Relaxed structures: Ta2Zn3Al3

One point defect at a time was put into Ta2Zn3Al3: Zn-on-Al antisite (site 2 of 3); Zn vacancy (next to 4 Al, 4 Ta and 4 Zn); Al-on-Ta antisite. The perfect cell has 32 atoms. Its lattice was held, and the atoms relaxed.

A neutral Zn-on-Al antisite (site 2 of 3) in Ta2Zn3Al3 (Pmmm), 32-atom cell, relaxed in r2SCAN:
{"group": "Fmmm", "cell": {"a": 7.917, "b": 15.524, "c": 15.699}, "sites": [["Al", "4a", 0, 0, 0], ["Al", "8c", 0, 0.25, 0.25], ["Al", "8h", 0, 0.2497, 0.5], ["Al", "8i", 0, 0, 0.2502], ["Al", "16n", 0.2479, 0, 0.376], ["Ta", "16m", 0, 0.1239, 0.1247], ["Ta", "16m", 0, 0.125, 0.3745], ["Zn", "4b", 0, 0, 0.5], ["Zn", "16j", 0.25, 0.25, 0.1251], ["Zn", "16k", 0.25, 0.1253, 0.25], ["Zn", "16o", 0.2485, 0.1257, 0.5]]}

A neutral Zn-on-Al antisite (site 2 of 3) in Ta2Zn3Al3 (Pmmm), 32-atom cell, relaxed in PBEsol:
{"group": "Fmmm", "cell": {"a": 7.881, "b": 15.476, "c": 15.665}, "sites": [["Al", "4a", 0, 0, 0], ["Al", "8c", 0, 0.25, 0.25], ["Al", "8h", 0, 0.2498, 0.5], ["Al", "8i", 0, 0, 0.2502], ["Al", "16n", 0.2478, 0, 0.3763], ["Ta", "16m", 0, 0.124, 0.1247], ["Ta", "16m", 0, 0.125, 0.3746], ["Zn", "4b", 0, 0, 0.5], ["Zn", "16j", 0.25, 0.25, 0.1251], ["Zn", "16k", 0.25, 0.1256, 0.25], ["Zn", "16o", 0.2485, 0.1259, 0.5]]}

A neutral Zn vacancy (next to 4 Al, 4 Ta and 4 Zn) in Ta2Zn3Al3 (Pmmm), 32-atom cell, relaxed in r2SCAN:
{"group": "Fmmm", "cell": {"a": 7.917, "b": 15.524, "c": 15.699}, "sites": [["Al", "8c", 0, 0.25, 0.25], ["Al", "8h", 0, 0.2489, 0], ["Al", "16j", 0.25, 0.25, 0.1252], ["Al", "16n", 0.241, 0, 0.1218], ["Ta", "16k", 0.25, 0.1252, 0.25], ["Ta", "16o", 0.2476, 0.1267, 0.5], ["Zn", "4b", 0, 0, 0.5], ["Zn", "8i", 0, 0, 0.252], ["Zn", "16m", 0, 0.1229, 0.122], ["Zn", "16m", 0, 0.1231, 0.3749]]}

A neutral Zn vacancy (next to 4 Al, 4 Ta and 4 Zn) in Ta2Zn3Al3 (Pmmm), 32-atom cell, relaxed in PBEsol:
{"group": "Fmmm", "cell": {"a": 7.881, "b": 15.476, "c": 15.665}, "sites": [["Al", "8c", 0, 0.25, 0.25], ["Al", "8h", 0, 0.2491, 0], ["Al", "16j", 0.25, 0.25, 0.1253], ["Al", "16n", 0.2398, 0, 0.1216], ["Ta", "16k", 0.25, 0.125, 0.25], ["Ta", "16o", 0.2479, 0.1266, 0.5], ["Zn", "4b", 0, 0, 0.5], ["Zn", "8i", 0, 0, 0.2525], ["Zn", "16m", 0, 0.1226, 0.3749], ["Zn", "16m", 0, 0.1227, 0.1221]]}

A neutral Al-on-Ta antisite in Ta2Zn3Al3 (Pmmm), 32-atom cell, relaxed in r2SCAN:
{"group": "Fmm2", "cell": {"a": 7.917, "b": 15.699, "c": 15.524}, "sites": [["Al", "4a", 0, 0, 0.8836], ["Al", "8b", 0.25, 0.25, 0.2511], ["Al", "8c", 0, 0.1226, 0.7518], ["Al", "8c", 0, 0.1236, 0.2503], ["Al", "8c", 0, 0.1239, 0.4983], ["Al", "8c", 0, 0.1271, 0], ["Al", "8d", 0.2449, 0, 0.7509], ["Ta", "4a", 0, 0, 0.1254], ["Ta", "4a", 0, 0, 0.3727], ["Ta", "4a", 0, 0, 0.6233], ["Ta", "8c", 0, 0.2482, 0.3735], ["Ta", "8c", 0, 0.2498, 0.6261], ["Zn", "8b", 0.25, 0.25, 0.4988], ["Zn", "8d", 0.2479, 0, 0.9988], ["Zn", "16e", 0.2446, 0.1235, 0.8748], ["Zn", "16e", 0.2495, 0.1243, 0.6241]]}

A neutral Al-on-Ta antisite in Ta2Zn3Al3 (Pmmm), 32-atom cell, relaxed in PBEsol:
{"group": "Fmm2", "cell": {"a": 7.881, "b": 15.665, "c": 15.476}, "sites": [["Al", "4a", 0, 0, 0.8835], ["Al", "8b", 0.25, 0.25, 0.251], ["Al", "8c", 0, 0.1227, 0.7518], ["Al", "8c", 0, 0.1237, 0.2502], ["Al", "8c", 0, 0.124, 0.4983], ["Al", "8c", 0, 0.1271, 0], ["Al", "8d", 0.2451, 0, 0.7509], ["Ta", "4a", 0, 0, 0.1253], ["Ta", "4a", 0, 0, 0.3727], ["Ta", "4a", 0, 0, 0.6237], ["Ta", "8c", 0, 0.2485, 0.3735], ["Ta", "8c", 0, 0.2497, 0.626], ["Zn", "8b", 0.25, 0.25, 0.4989], ["Zn", "8d", 0.2484, 0, 0.999], ["Zn", "16e", 0.2452, 0.1237, 0.8751], ["Zn", "16e", 0.2496, 0.1244, 0.6237]]}
